Computed properties of ZnCuAl (Ama2)

This crystal was modelled from AuCuAl (Ama2) by replacing Au by Zn.

Method
We optimised the atoms and lattice with plane-wave r2SCAN, keeping the symmetry. For comparison we relaxed it with the hybrid HSE06.

Computing times, on virtual CPUs of a shared AMD EPYC server
Method | k-points | One run
r2SCAN | 9×10×10 | 1.8 min on 1 CPU
r2SCAN+SOC | 9×10×10 | 2.1 min on 2 CPUs
HSE06 | 7×8×8 | 2 min on 4 CPUs
One run is the wall time to compute the 6-atom cell from scratch, at fixed geometry with those k-points, plus any analysis of its bands, orbitals and charges, which differs between methods.

The plasma energy is the unscreened one, from the bands' slopes on the Fermi surface, which was sampled on a fine grid of its own, and not on the k-mesh. It is not the plasmon's energy, which is shifted by transitions between bands. Among metals that have been measured, Drude fits to optical data mostly come within 10% of such values for simple and noble metals. They are up to about 40% lower for transition metals and their compounds, and lower still for strongly correlated ones. The mean over directions is a root mean square. The resistivity is only the part that phonons cause in a perfect, ordered crystal, by the Boltzmann equation with harmonic phonons and no thermal expansion. In tests, half of 74 compounds measured 1.1 to 2 times r2SCAN's value, or 1.2 to 2.1 times PBEsol's, in part from their defects. A quarter measured more, carbides often several times as much, and a few about a third less than was computed. The mean over directions is the inverse of the mean conductivity, and is near a polycrystal's value. HSE06 tends to make a metal's bands too wide and its moments too large, so a GGA is often nearer to measurement.

Properties
Formation energy (eV/atom): r2SCAN gives −0.102, HSE06 gives −0.097
Volume per atom (Å³): r2SCAN gives 13.40, HSE06 gives 13.95
Resistivity from phonons at 300 K (mean over directions), in μΩ cm: r2SCAN gives 9.84
Drude plasma energy (mean over directions), in eV: r2SCAN gives 4.76

It has no band gap in r2SCAN. It has none in HSE06 either.

Stability
At 0 K, r2SCAN finds no imaginary vibration in a supercell of 162 atoms.

Structure
{"space_group": "Ama2 (No. 40)", "abc_angstrom": [4.51, 4.528, 7.874], "angles": [90, 90, 90], "sites": [["Al", "4b", 0.75, 0.1872, 0.3455], ["Cu", "4b", 0.75, 0.1796, 0.0079], ["Zn", "4b", 0.25, 0.3177, 0.1721]]}